Relaxed structures from a DFT study of interstitial Mo in BN (P63/mmc)

They can include metastable forms and reference structures, such as a clean host or a free molecule. Learned potentials proposed many of the starting structures, and made any amorphous part.

A periodic cell (B100MoN100, charge +2, net moment 2 μB), relaxed in r2SCAN+rVV10 with forces of up to 0.18 eV/Å left:
201
Lattice="12.5026 0 0 6.2513 10.8276 0 0 0 13.0573" pbc="T T T"
Mo 12.494 0.004 -0.001
N 6.251 0.724 1.633
B 5.007 1.449 1.64
B 7.495 1.448 1.643
N 5.001 2.889 1.618
N 7.501 2.888 1.623
B 3.756 3.613 1.634
B 6.251 3.61 1.617
B 8.745 3.613 1.641
N 3.751 5.053 1.627
N 6.251 5.053 1.616
N 8.751 5.053 1.63
B 5.001 5.769 1.633
B 7.5 5.767 1.637
B 10 5.775 1.646
B 15.004 5.775 1.644
N 12.501 7.22 1.646
B 12.501 10.108 1.648
N 3.75 0.723 1.674
N 8.751 0.722 1.677
B 2.526 1.459 1.699
B 9.975 1.46 1.715
N 2.499 2.887 1.661
N 10.002 2.889 1.674
B 11.247 3.624 1.71
B 13.757 3.623 1.704
N 11.25 5.057 1.655
N 13.754 5.056 1.654
B 12.502 5.779 1.657
N 5.002 7.221 1.661
N 7.501 7.219 1.67
N 10.002 7.218 1.658
N 15.002 7.217 1.655
B 6.252 7.911 1.697
B 8.759 7.927 1.723
B 11.254 7.94 1.661
B 13.75 7.939 1.659
B 16.244 7.93 1.706
N 11.253 9.386 1.66
N 13.749 9.385 1.658
B 10.018 10.107 1.725
B 14.987 10.104 1.714
N 1.244 0.713 1.774
N 11.258 0.719 1.803
N 12.502 2.909 1.782
N 6.255 9.395 1.771
N 8.767 9.375 1.82
N 16.236 9.374 1.787
B 12.497 1.491 1.86
B 7.546 10.081 1.922
B 17.46 10.088 1.87
B 1.251 0.725 4.937
B 3.752 0.723 4.921
B 6.251 0.722 4.912
B 8.749 0.722 4.922
B 11.25 0.723 4.939
N 2.499 1.444 4.918
N 5 1.444 4.907
N 7.501 1.444 4.907
N 10.002 1.444 4.92
N 12.502 1.445 4.928
B 2.501 2.89 4.921
B 5.001 2.888 4.906
B 7.501 2.888 4.906
B 10.001 2.89 4.921
B 12.502 2.893 4.931
N 3.75 3.61 4.905
N 6.251 3.61 4.897
N 8.751 3.61 4.906
N 11.251 3.61 4.922
N 13.752 3.611 4.921
B 3.75 5.054 4.909
B 6.251 5.053 4.903
B 8.752 5.054 4.908
B 11.252 5.055 4.917
B 13.752 5.056 4.917
N 5 5.776 4.902
N 7.501 5.776 4.901
N 10.002 5.775 4.908
N 12.502 5.776 4.911
N 15.002 5.776 4.908
B 4.999 7.217 4.916
B 7.502 7.218 4.915
B 10.004 7.218 4.915
B 12.502 7.219 4.913
B 15.001 7.219 4.916
N 6.251 7.941 4.911
N 8.752 7.941 4.916
N 11.252 7.941 4.911
N 13.752 7.941 4.911
N 16.252 7.941 4.918
B 6.25 9.382 4.934
B 8.755 9.383 4.928
B 11.253 9.384 4.918
B 13.751 9.384 4.918
B 16.249 9.383 4.929
N 7.501 10.107 4.915
N 10.002 10.107 4.921
N 12.502 10.106 4.911
N 15.002 10.106 4.921
N 17.503 10.106 4.926
N 1.252 0.722 8.132
N 3.752 0.722 8.136
N 6.252 0.722 8.146
N 8.753 0.722 8.136
N 11.254 0.722 8.142
B 2.505 1.446 8.128
B 5.003 1.445 8.14
B 7.501 1.445 8.139
B 9.999 1.446 8.13
B 12.505 1.446 8.123
N 2.502 2.888 8.139
N 5.003 2.887 8.146
N 7.503 2.887 8.146
N 10.003 2.887 8.141
N 12.504 2.887 8.147
B 3.753 3.61 8.142
B 6.252 3.609 8.145
B 8.751 3.61 8.142
B 11.252 3.611 8.142
B 13.755 3.611 8.142
N 3.752 5.053 8.149
N 6.253 5.053 8.146
N 8.753 5.053 8.149
B 5.002 5.773 8.141
B 7.502 5.773 8.14
B 10.003 5.774 8.149
B 15.005 5.774 8.149
N 5.002 7.218 8.136
N 7.503 7.218 8.136
B 6.252 7.936 8.126
B 8.754 7.938 8.136
B 16.254 7.938 8.137
N 6.252 9.384 8.129
N 8.752 9.384 8.137
N 16.255 9.384 8.139
B 7.504 10.105 8.119
B 10.005 10.106 8.136
B 12.504 10.106 8.146
B 15.002 10.106 8.136
B 17.503 10.104 8.12
N 11.253 5.053 8.156
N 13.754 5.053 8.155
B 12.504 5.775 8.155
N 10.003 7.218 8.152
N 12.504 7.218 8.16
N 15.004 7.218 8.152
B 11.254 7.94 8.152
B 13.754 7.94 8.151
N 11.253 9.384 8.151
N 13.754 9.384 8.15
B 11.208 0.747 11.134
B 1.295 0.741 11.188
N 9.987 1.453 11.236
B 6.257 9.337 11.197
B 3.767 0.724 11.344
B 8.737 0.721 11.331
N 12.499 1.433 11.285
N 2.519 1.454 11.271
B 9.996 2.901 11.334
B 7.508 7.203 11.347
N 6.252 7.919 11.275
B 8.779 9.368 11.343
N 7.496 10.11 11.256
N 17.51 10.115 11.281
B 6.253 0.719 11.409
N 5.006 1.443 11.4
N 7.502 1.443 11.397
B 2.51 2.898 11.352
B 5.005 2.889 11.399
B 7.501 2.888 11.396
B 12.503 2.917 11.36
N 3.753 3.611 11.403
N 6.253 3.608 11.411
N 8.753 3.61 11.399
N 11.253 3.609 11.387
N 13.753 3.607 11.397
B 6.252 5.049 11.4
B 3.751 5.053 11.414
B 8.755 5.053 11.411
B 11.254 5.06 11.421
B 13.753 5.059 11.424
N 5.001 5.772 11.403
N 7.504 5.771 11.402
N 10.004 5.775 11.427
N 12.504 5.775 11.442
N 15.003 5.775 11.43
B 4.997 7.205 11.353
B 10.009 7.215 11.417
B 12.503 7.218 11.44
B 14.998 7.215 11.423
N 8.752 7.94 11.384
N 11.253 7.94 11.435
N 13.754 7.939 11.439
N 16.255 7.941 11.396
B 11.259 9.38 11.415
B 13.748 9.379 11.417
B 16.228 9.369 11.357
N 10.003 10.106 11.381
N 12.504 10.104 11.424
N 15.004 10.105 11.382

A periodic cell (B100MoN100), relaxed in r2SCAN+rVV10:
201
Lattice="12.5026 0 0 6.2513 10.8276 0 0 0 13.0573" pbc="T T T"
Mo 6.251 10.826 -0.001
N 6.252 0.723 1.619
B 5.002 1.443 1.623
B 7.502 1.444 1.623
N 5.001 2.887 1.607
N 7.502 2.887 1.607
B 3.752 3.609 1.622
B 6.251 3.609 1.603
B 8.752 3.608 1.622
N 3.753 5.052 1.619
N 6.252 5.053 1.607
N 8.751 5.052 1.618
N 11.252 5.058 1.649
N 13.755 5.059 1.649
B 5.002 5.774 1.623
B 7.502 5.774 1.622
B 10.002 5.774 1.635
B 12.503 5.777 1.649
B 15.005 5.774 1.636
N 10.007 7.214 1.648
N 12.503 7.218 1.641
N 14.999 7.214 1.65
B 11.255 7.938 1.649
B 13.751 7.939 1.649
N 11.259 9.381 1.649
N 13.748 9.382 1.65
B 12.503 10.106 1.636
N 3.751 0.719 1.656
N 8.752 0.72 1.657
B 2.51 1.448 1.691
B 9.994 1.448 1.691
N 2.499 2.888 1.656
N 10.004 2.888 1.655
B 11.254 3.618 1.691
B 13.753 3.619 1.691
N 5 7.219 1.657
N 7.504 7.219 1.655
B 6.252 7.93 1.691
B 8.762 7.936 1.69
B 16.245 7.935 1.692
B 10.011 10.099 1.691
B 14.996 10.1 1.692
N 1.252 0.722 1.819
N 11.252 0.722 1.82
B 12.503 1.474 1.789
N 12.504 2.915 1.765
N 6.252 9.383 1.82
N 8.776 9.37 1.765
N 16.23 9.369 1.765
B 7.528 10.09 1.789
B 17.478 10.09 1.789
B 1.25 0.722 4.939
B 3.751 0.722 4.915
B 6.252 0.722 4.904
B 8.752 0.722 4.915
B 11.253 0.722 4.939
N 2.5 1.444 4.92
N 5.001 1.444 4.903
N 7.501 1.444 4.903
N 10.002 1.443 4.92
N 12.503 1.444 4.943
B 2.501 2.887 4.915
B 5.001 2.887 4.9
B 7.502 2.887 4.9
B 10.002 2.887 4.915
B 12.503 2.888 4.927
N 3.751 3.609 4.903
N 6.251 3.609 4.895
N 8.752 3.609 4.903
N 11.252 3.609 4.92
N 13.753 3.609 4.92
B 3.751 5.053 4.904
B 6.252 5.053 4.899
B 8.752 5.053 4.904
B 11.252 5.053 4.911
B 13.753 5.053 4.911
N 5.001 5.774 4.903
N 7.502 5.774 4.902
N 10.002 5.774 4.906
N 12.503 5.774 4.909
N 15.003 5.774 4.907
B 5.001 7.218 4.915
B 7.502 7.218 4.915
B 10.002 7.218 4.911
B 12.503 7.218 4.907
B 15.003 7.218 4.911
N 6.251 7.94 4.92
N 8.752 7.94 4.92
N 11.252 7.94 4.909
N 13.753 7.94 4.909
N 16.254 7.94 4.92
B 6.252 9.384 4.938
B 8.752 9.384 4.927
B 11.252 9.384 4.911
B 13.753 9.384 4.911
B 16.253 9.384 4.927
N 7.502 10.105 4.943
N 10.002 10.106 4.92
N 12.503 10.106 4.907
N 15.003 10.106 4.92
N 17.503 10.105 4.943
N 1.251 0.722 8.113
N 3.751 0.722 8.136
N 6.251 0.722 8.15
N 8.751 0.722 8.136
N 11.252 0.722 8.113
B 2.501 1.444 8.129
B 5.001 1.444 8.145
B 7.501 1.444 8.145
B 10.002 1.444 8.129
B 12.502 1.443 8.118
N 2.5 2.888 8.136
N 5.001 2.887 8.147
N 7.502 2.887 8.147
N 10.002 2.888 8.137
N 12.503 2.887 8.136
B 3.751 3.609 8.145
B 6.251 3.609 8.149
B 8.752 3.609 8.145
B 11.252 3.609 8.142
B 13.753 3.609 8.142
N 3.751 5.053 8.15
N 6.251 5.053 8.147
N 8.752 5.053 8.15
B 5.001 5.775 8.145
B 7.502 5.775 8.145
N 5.001 7.218 8.136
N 7.502 7.218 8.136
B 6.251 7.94 8.129
B 8.752 7.94 8.142
B 16.253 7.94 8.141
N 6.251 9.383 8.113
N 8.752 9.384 8.136
N 16.253 9.384 8.136
B 7.501 10.106 8.118
B 10.002 10.106 8.141
B 15.003 10.105 8.141
B 17.504 10.106 8.118
N 11.252 5.053 8.154
N 13.753 5.053 8.153
B 10.002 5.775 8.152
B 12.502 5.775 8.157
B 15.003 5.775 8.152
N 10.002 7.218 8.153
N 12.502 7.218 8.162
N 15.003 7.218 8.153
B 11.252 7.94 8.157
B 13.753 7.94 8.157
N 11.252 9.384 8.153
N 13.753 9.384 8.153
B 12.502 10.106 8.152
N 12.502 1.445 11.236
N 7.502 10.105 11.236
N 17.502 10.105 11.237
B 1.276 0.737 11.267
B 11.226 0.737 11.267
N 2.524 1.458 11.291
N 9.978 1.457 11.291
N 6.251 7.912 11.291
B 6.251 9.353 11.267
B 3.758 0.728 11.364
B 6.251 0.721 11.42
B 8.743 0.728 11.365
N 5.006 1.445 11.406
N 7.495 1.446 11.406
B 2.51 2.892 11.365
B 5.003 2.888 11.407
B 7.499 2.889 11.407
B 9.992 2.891 11.365
B 12.502 2.897 11.365
N 3.755 3.613 11.407
N 6.251 3.609 11.415
N 8.747 3.613 11.407
N 11.25 3.608 11.4
N 13.754 3.608 11.399
B 3.75 5.053 11.42
B 6.251 5.05 11.407
B 8.752 5.053 11.421
B 11.252 5.053 11.434
B 13.752 5.053 11.433
N 5 5.768 11.407
N 7.502 5.769 11.407
N 10.003 5.776 11.438
N 12.502 5.774 11.449
N 15.001 5.775 11.437
B 5.002 7.208 11.365
B 7.5 7.209 11.365
B 10.002 7.219 11.434
B 15.002 7.219 11.433
N 8.75 7.939 11.401
N 11.252 7.94 11.449
N 13.752 7.941 11.449
N 16.255 7.939 11.4
B 8.76 9.379 11.365
B 11.252 9.383 11.433
B 13.753 9.384 11.433
B 16.244 9.379 11.365
N 10.002 10.107 11.399
N 12.502 10.104 11.436
N 15.003 10.108 11.4
B 12.503 7.218 11.453

A periodic cell (B100MoN100, charge -2), relaxed in r2SCAN+rVV10:
201
Lattice="12.5026 0 0 6.2513 10.8276 0 0 0 13.0573" pbc="T T T"
N 6.252 0.722 1.611
N 8.755 0.721 1.599
B 4.998 1.441 1.635
B 7.506 1.441 1.594
B 10.008 1.444 1.644
N 5 2.888 1.615
N 7.501 2.887 1.6
B 3.746 3.61 1.634
B 6.25 3.61 1.598
B 8.754 3.608 1.617
N 3.75 5.055 1.61
N 6.25 5.054 1.6
N 8.75 5.053 1.627
B 5 5.782 1.593
B 7.501 5.779 1.617
B 10.002 5.776 1.642
B 15.001 5.777 1.622
N 5.001 7.224 1.597
N 12.501 7.218 1.634
N 14.996 7.214 1.612
B 6.254 7.947 1.643
B 13.75 7.939 1.617
B 16.243 7.944 1.612
N 13.744 9.381 1.613
N 16.222 9.367 1.638
B 12.502 10.104 1.623
B 15 10.096 1.613
B 17.482 10.094 1.552
N 3.753 0.72 1.703
N 2.499 2.892 1.703
N 10.004 2.89 1.654
B 11.256 3.617 1.705
B 13.749 3.619 1.727
N 11.25 5.06 1.662
N 13.753 5.061 1.662
B 12.502 5.777 1.651
N 7.504 7.22 1.653
N 10.007 7.215 1.662
B 8.76 7.941 1.704
B 11.253 7.939 1.652
N 11.258 9.381 1.663
B 10.008 10.099 1.728
N 11.258 0.727 1.773
B 2.499 1.444 1.763
B 12.508 1.47 1.808
N 12.502 2.922 1.812
N 6.258 9.389 1.773
N 8.781 9.368 1.812
B 7.526 10.099 1.807
N 1.262 0.73 1.958
B 3.752 0.727 4.929
B 6.255 0.727 4.9
B 8.757 0.727 4.918
N 2.504 1.449 4.949
N 5.004 1.449 4.907
N 7.504 1.449 4.9
N 10.005 1.449 4.932
B 2.503 2.891 4.929
B 5.004 2.893 4.901
B 7.505 2.892 4.898
B 10.005 2.89 4.923
B 12.505 2.89 4.944
N 3.754 3.615 4.906
N 6.254 3.615 4.892
N 8.754 3.614 4.903
N 11.254 3.615 4.927
N 13.756 3.615 4.929
B 3.754 5.059 4.899
B 6.254 5.059 4.897
B 8.754 5.058 4.902
B 11.255 5.056 4.908
B 13.756 5.057 4.905
N 5.004 5.78 4.899
N 7.504 5.78 4.902
N 10.004 5.78 4.902
N 12.505 5.78 4.897
N 15.006 5.78 4.895
B 5.004 7.226 4.917
B 7.503 7.226 4.923
B 10.003 7.224 4.908
B 12.506 7.224 4.892
B 15.008 7.225 4.899
N 6.254 7.946 4.931
N 8.754 7.945 4.928
N 11.255 7.945 4.898
N 13.756 7.946 4.89
N 16.256 7.945 4.914
B 8.752 9.391 4.944
B 11.254 9.39 4.906
B 13.758 9.39 4.9
B 16.26 9.392 4.932
N 10.005 10.111 4.93
N 12.505 10.111 4.896
N 15.006 10.111 4.915
B 1.251 0.726 4.967
B 11.257 0.724 4.96
N 12.505 1.45 4.975
B 6.252 9.392 4.96
N 7.505 10.111 4.975
N 17.506 10.111 4.955
N 3.749 0.719 8.123
N 6.25 0.719 8.129
B 2.489 1.436 8.14
B 4.999 1.439 8.133
N 2.499 2.885 8.122
N 5 2.885 8.139
N 7.501 2.885 8.141
N 10.001 2.889 8.13
N 12.5 2.888 8.124
B 3.748 3.607 8.131
B 6.252 3.608 8.143
B 8.755 3.606 8.136
B 11.251 3.605 8.133
B 13.747 3.604 8.121
N 3.749 5.051 8.126
N 6.25 5.052 8.14
N 8.751 5.052 8.13
N 11.251 5.053 8.13
N 13.75 5.05 8.114
B 7.501 5.777 8.135
B 10.001 5.773 8.134
B 12.501 5.772 8.123
B 15.001 5.774 8.111
N 7.503 7.215 8.13
N 10.002 7.216 8.131
N 12.499 7.215 8.115
N 14.997 7.213 8.092
B 8.748 7.94 8.134
B 11.25 7.938 8.124
B 13.751 7.938 8.101
N 8.752 9.38 8.125
N 11.249 9.381 8.116
N 13.746 9.379 8.093
B 9.995 10.101 8.122
B 12.502 10.101 8.113
N 1.247 0.719 8.175
N 8.751 0.718 8.183
B 7.508 1.437 8.152
B 10.017 1.435 8.209
B 12.483 1.433 8.202
B 5 5.782 8.15
N 4.998 7.218 8.182
B 6.252 7.957 8.209
B 16.247 7.952 8.171
B 7.483 10.093 8.203
B 15.011 10.093 8.172
N 11.249 0.733 8.296
N 6.259 9.375 8.298
N 16.234 9.372 8.26
B 17.493 10.1 8.732
N 17.452 10.077 10.41
B 16.246 9.38 10.993
B 1.286 0.744 11.157
N 12.512 1.425 11.169
N 2.538 1.466 11.238
N 16.247 7.946 11.219
N 7.489 10.126 11.171
N 15.004 10.098 11.223
B 11.273 0.563 11.266
B 3.763 0.732 11.348
B 8.764 0.72 11.303
N 10.009 1.409 11.325
B 2.515 2.895 11.344
B 5.006 7.231 11.3
B 15.004 7.225 11.347
N 6.224 7.966 11.325
B 6.122 9.483 11.267
B 6.261 0.723 11.404
N 5.015 1.45 11.404
N 7.505 1.442 11.388
B 10.011 2.842 11.4
B 5.011 2.894 11.406
B 7.509 2.885 11.416
B 12.503 2.859 11.367
N 3.762 3.619 11.399
N 6.259 3.615 11.425
N 8.758 3.6 11.427
N 11.255 3.592 11.432
N 13.757 3.601 11.396
B 13.753 5.045 11.428
B 3.757 5.061 11.398
B 6.253 5.062 11.414
B 8.747 5.051 11.442
N 5.001 5.781 11.383
N 7.497 5.787 11.427
N 15.002 5.777 11.409
B 12.495 7.215 11.434
B 7.466 7.251 11.4
N 13.746 7.937 11.378
N 8.738 7.953 11.435
B 8.726 9.401 11.37
B 11.245 9.389 11.433
B 13.758 9.383 11.35
N 9.997 10.115 11.402
N 12.503 10.105 11.415
B 11.247 5.036 11.455
N 9.998 5.774 11.46
N 12.499 5.768 11.451
B 9.984 7.224 11.457
N 11.245 7.941 11.454
Mo 0.106 0.061 13.049

A periodic cell (B100MoN100, charge -1, net moment 1 μB), relaxed in r2SCAN+rVV10:
201
Lattice="12.5026 0 0 6.2513 10.8276 0 0 0 13.0573" pbc="T T T"
Mo 0.114 0.065 0.039
N 6.254 0.721 1.619
N 8.758 0.72 1.625
B 5 1.441 1.647
B 7.506 1.441 1.61
N 5.001 2.887 1.626
N 7.503 2.886 1.609
B 6.251 3.608 1.608
B 8.754 3.608 1.629
N 3.751 5.055 1.621
N 6.251 5.054 1.609
N 8.751 5.053 1.633
B 5.001 5.78 1.61
B 7.501 5.777 1.628
B 10.003 5.775 1.648
B 15.001 5.776 1.633
N 5.003 7.224 1.625
N 12.502 7.218 1.641
N 14.998 7.215 1.624
B 13.751 7.939 1.628
B 16.245 7.941 1.639
N 13.748 9.381 1.623
B 12.503 10.104 1.631
B 15 10.098 1.639
N 3.756 0.72 1.729
B 10.007 1.445 1.677
N 2.501 2.892 1.731
N 10.005 2.888 1.671
B 3.748 3.609 1.65
B 11.258 3.616 1.723
N 11.252 5.058 1.669
N 13.753 5.059 1.673
B 12.502 5.777 1.66
N 7.504 7.22 1.67
N 10.006 7.215 1.667
B 6.255 7.944 1.677
B 8.76 7.941 1.722
B 11.254 7.938 1.658
N 11.258 9.38 1.669
N 16.23 9.37 1.682
B 10.011 10.101 1.747
B 17.486 10.095 1.672
N 11.262 0.727 1.826
B 2.505 1.445 1.81
N 12.504 2.919 1.842
B 13.753 3.619 1.751
N 6.261 9.39 1.826
N 8.781 9.369 1.839
B 12.517 1.469 1.872
B 7.531 10.105 1.872
N 1.269 0.732 2.028
B 3.752 0.723 4.941
B 6.253 0.722 4.905
B 8.754 0.721 4.905
B 11.255 0.721 4.944
N 5.003 1.444 4.92
N 7.503 1.444 4.899
N 10.003 1.444 4.923
B 2.502 2.887 4.945
B 5.002 2.887 4.912
B 7.503 2.887 4.901
B 10.004 2.887 4.923
N 3.753 3.609 4.921
N 6.253 3.609 4.9
N 8.753 3.609 4.909
N 11.253 3.609 4.938
N 13.755 3.609 4.946
B 3.752 5.053 4.906
B 6.253 5.053 4.901
B 8.753 5.053 4.911
B 11.254 5.052 4.922
B 13.755 5.052 4.92
N 5.003 5.774 4.9
N 7.503 5.774 4.909
N 10.004 5.774 4.917
N 12.504 5.774 4.916
N 15.005 5.774 4.906
B 5.003 7.219 4.906
B 7.503 7.219 4.922
B 10.003 7.218 4.921
B 12.504 7.218 4.906
B 15.005 7.219 4.898
N 6.253 7.94 4.922
N 8.753 7.94 4.936
N 11.253 7.94 4.914
N 13.754 7.94 4.897
N 16.255 7.94 4.902
B 6.253 9.385 4.945
B 8.752 9.385 4.95
B 11.253 9.385 4.918
B 13.755 9.384 4.897
B 16.256 9.385 4.91
N 10.004 10.106 4.944
N 12.504 10.106 4.903
N 15.004 10.106 4.901
N 17.505 10.105 4.941
B 1.252 0.722 4.968
N 2.503 1.444 4.968
N 12.503 1.444 4.975
B 12.504 2.886 4.951
N 7.503 10.105 4.974
N 1.249 0.719 8.12
N 3.75 0.718 8.142
N 6.25 0.718 8.146
N 8.75 0.718 8.12
N 11.251 0.72 8.103
B 2.498 1.44 8.139
B 7.502 1.439 8.143
B 10.002 1.439 8.127
B 12.499 1.439 8.127
N 2.499 2.885 8.142
N 10.001 2.885 8.142
N 12.501 2.885 8.143
N 3.749 5.05 8.145
B 4.999 5.773 8.142
B 15.001 5.772 8.143
N 4.999 7.216 8.118
N 7.501 7.215 8.14
N 15 7.214 8.122
B 6.249 7.939 8.126
B 13.751 7.937 8.135
B 16.25 7.938 8.106
N 6.251 9.38 8.102
N 8.751 9.38 8.142
N 13.75 9.38 8.122
N 16.248 9.378 8.077
B 7.497 10.102 8.125
B 9.999 10.102 8.149
B 12.501 10.102 8.143
B 15.002 10.101 8.107
B 17.501 10.102 8.123
B 4.999 1.44 8.15
N 5 2.884 8.152
N 7.501 2.884 8.152
B 3.749 3.606 8.15
B 6.25 3.606 8.156
B 8.751 3.606 8.155
B 11.251 3.605 8.153
B 13.751 3.605 8.15
N 11.251 5.05 8.163
N 13.751 5.05 8.153
N 6.25 5.05 8.151
N 8.751 5.05 8.16
B 7.5 5.773 8.154
B 10.001 5.771 8.165
B 12.501 5.771 8.16
N 10.001 7.215 8.162
N 12.5 7.215 8.154
B 8.75 7.937 8.151
B 11.251 7.937 8.159
N 11.25 9.38 8.153
N 17.468 10.084 10.944
B 1.275 0.736 11.234
N 12.503 1.438 11.214
B 16.246 9.379 11.155
N 7.497 10.107 11.214
B 8.75 0.721 11.33
B 11.236 0.687 11.284
N 9.987 1.446 11.315
N 2.529 1.459 11.269
B 5.001 7.216 11.325
N 6.247 7.923 11.31
N 16.247 7.931 11.282
B 6.213 9.385 11.278
N 14.994 10.103 11.285
B 3.759 0.73 11.36
B 6.255 0.723 11.409
N 5.01 1.447 11.405
N 7.5 1.445 11.396
B 2.513 2.89 11.359
B 5.007 2.89 11.408
B 7.504 2.888 11.417
B 10 2.877 11.397
B 12.504 2.879 11.382
N 3.76 3.613 11.403
N 6.256 3.611 11.422
N 8.752 3.61 11.427
N 11.254 3.603 11.432
N 13.756 3.603 11.402
B 13.755 5.046 11.432
B 3.754 5.054 11.407
B 6.254 5.053 11.414
B 8.753 5.052 11.442
N 5.003 5.771 11.391
N 7.503 5.773 11.425
N 15.003 5.771 11.416
B 7.493 7.22 11.393
B 12.502 7.217 11.439
B 15.005 7.217 11.372
N 8.748 7.943 11.429
N 13.75 7.938 11.393
B 8.746 9.388 11.38
B 11.248 9.388 11.432
B 13.753 9.385 11.375
N 9.999 10.11 11.402
N 12.5 10.106 11.419
B 11.254 5.047 11.456
N 10.004 5.775 11.459
N 12.504 5.771 11.453
B 9.999 7.221 11.455
N 11.251 7.941 11.453

A periodic cell (B100MoN100, charge +1, net moment 1 μB), relaxed in r2SCAN+rVV10 with forces of up to 0.17 eV/Å left:
201
Lattice="12.5026 0 0 6.2513 10.8276 0 0 0 13.0573" pbc="T T T"
Mo 0.009 0.001 0
N 6.253 0.723 1.624
B 5.006 1.446 1.63
B 7.499 1.446 1.631
N 5.003 2.887 1.613
N 7.503 2.888 1.613
B 3.756 3.611 1.629
B 6.253 3.609 1.61
B 8.749 3.611 1.629
N 3.753 5.052 1.623
N 6.253 5.052 1.612
N 8.752 5.052 1.622
N 11.252 5.057 1.648
N 13.756 5.057 1.649
B 5.003 5.77 1.63
B 7.503 5.77 1.629
B 10.002 5.774 1.638
B 15.006 5.774 1.639
N 10.007 7.215 1.648
N 12.504 7.218 1.64
N 15.001 7.215 1.649
N 11.258 9.383 1.649
N 13.75 9.383 1.65
B 12.504 10.107 1.639
N 3.753 0.721 1.66
N 8.752 0.721 1.662
B 2.522 1.455 1.695
B 9.983 1.455 1.696
N 2.502 2.889 1.66
N 10.003 2.889 1.66
B 11.251 3.621 1.693
B 13.757 3.621 1.693
B 12.504 5.777 1.65
N 5.002 7.217 1.661
N 7.504 7.218 1.66
B 6.253 7.917 1.695
B 8.763 7.932 1.692
B 11.256 7.939 1.65
B 13.752 7.939 1.651
B 16.245 7.931 1.694
B 10.015 10.102 1.693
B 14.993 10.102 1.694
N 1.252 0.722 1.787
N 11.255 0.721 1.787
B 12.505 1.484 1.808
N 12.504 2.913 1.759
N 6.253 9.385 1.786
N 8.776 9.371 1.758
N 16.233 9.371 1.76
B 7.538 10.085 1.808
B 17.47 10.085 1.808
B 1.251 0.722 4.937
B 3.752 0.722 4.918
B 6.252 0.722 4.908
B 8.751 0.722 4.918
B 11.252 0.722 4.937
N 2.5 1.444 4.918
N 5.001 1.444 4.905
N 7.502 1.444 4.905
N 10.003 1.444 4.918
N 12.503 1.444 4.933
B 2.501 2.889 4.918
B 5.001 2.888 4.904
B 7.502 2.888 4.904
B 10.002 2.888 4.918
B 12.503 2.889 4.928
N 3.751 3.609 4.905
N 6.252 3.609 4.898
N 8.752 3.609 4.905
N 11.252 3.609 4.919
N 13.753 3.609 4.92
B 3.751 5.053 4.908
B 6.252 5.053 4.904
B 8.752 5.053 4.908
B 11.253 5.054 4.914
B 13.753 5.054 4.914
N 5.001 5.775 4.905
N 7.502 5.775 4.905
N 10.002 5.775 4.908
N 12.503 5.775 4.91
N 15.003 5.775 4.908
B 5.001 7.218 4.918
B 7.503 7.218 4.918
B 10.003 7.218 4.914
B 12.503 7.218 4.91
B 15.003 7.218 4.914
N 6.252 7.941 4.918
N 8.752 7.94 4.919
N 11.253 7.94 4.91
N 13.753 7.94 4.91
N 16.253 7.94 4.92
B 6.252 9.383 4.937
B 8.754 9.383 4.928
B 11.253 9.383 4.914
B 13.752 9.383 4.914
B 16.252 9.383 4.928
N 7.502 10.106 4.932
N 10.002 10.106 4.919
N 12.503 10.106 4.909
N 15.003 10.106 4.92
N 17.504 10.106 4.933
N 1.25 0.722 8.124
N 3.751 0.722 8.137
N 6.251 0.722 8.148
N 8.751 0.722 8.137
N 11.252 0.722 8.124
B 2.502 1.445 8.129
B 5.001 1.444 8.143
B 7.501 1.444 8.143
B 10 1.445 8.129
B 12.502 1.444 8.12
N 2.501 2.888 8.138
N 5.001 2.888 8.147
N 7.501 2.888 8.147
N 10.002 2.888 8.138
N 12.502 2.887 8.139
B 3.751 3.61 8.143
B 6.251 3.609 8.147
B 8.751 3.61 8.143
B 11.251 3.61 8.139
B 13.753 3.61 8.139
N 3.751 5.053 8.149
N 6.251 5.053 8.147
N 8.752 5.053 8.149
B 5.001 5.774 8.143
B 7.501 5.774 8.143
B 10.001 5.775 8.149
B 15.003 5.775 8.149
N 5.001 7.218 8.137
N 7.502 7.218 8.138
B 6.251 7.939 8.129
B 8.752 7.939 8.139
B 16.253 7.939 8.139
N 6.251 9.384 8.124
N 8.751 9.384 8.139
N 16.253 9.384 8.139
B 7.502 10.105 8.12
B 10.003 10.106 8.139
B 12.502 10.106 8.149
B 15.002 10.106 8.139
B 17.503 10.105 8.12
N 11.252 5.053 8.152
N 13.753 5.053 8.152
B 12.502 5.775 8.153
N 10.002 7.218 8.152
N 12.502 7.219 8.159
N 15.003 7.218 8.152
B 11.252 7.94 8.153
B 13.752 7.94 8.152
N 11.252 9.384 8.152
N 13.753 9.384 8.152
B 1.285 0.743 11.248
B 11.216 0.743 11.249
B 6.251 9.344 11.248
N 12.502 1.444 11.271
N 2.521 1.457 11.297
N 9.979 1.457 11.299
N 6.25 7.915 11.298
N 7.5 10.107 11.269
N 17.504 10.107 11.271
B 3.761 0.727 11.363
B 6.25 0.721 11.417
B 8.739 0.726 11.364
N 5.004 1.445 11.407
N 7.496 1.445 11.408
B 2.508 2.897 11.363
B 5.002 2.889 11.406
B 7.498 2.889 11.407
B 9.991 2.896 11.364
B 12.501 2.912 11.362
N 3.753 3.613 11.407
N 6.25 3.61 11.417
N 8.747 3.613 11.409
N 11.25 3.611 11.397
N 13.752 3.611 11.396
B 3.748 5.054 11.418
B 6.25 5.051 11.407
B 8.751 5.054 11.419
B 11.251 5.058 11.428
B 13.751 5.058 11.427
N 4.998 5.771 11.408
N 7.502 5.771 11.409
N 10.002 5.776 11.435
N 12.501 5.776 11.445
N 15.001 5.776 11.434
B 4.997 7.207 11.364
B 7.503 7.207 11.364
B 10.005 7.217 11.428
B 12.501 7.219 11.447
B 14.997 7.217 11.427
N 8.751 7.94 11.397
N 11.251 7.941 11.444
N 13.751 7.941 11.444
N 16.252 7.94 11.397
B 8.771 9.373 11.361
B 11.255 9.382 11.427
B 13.748 9.382 11.427
B 16.232 9.373 11.362
N 10.002 10.107 11.395
N 12.501 10.105 11.433
N 15.001 10.107 11.396
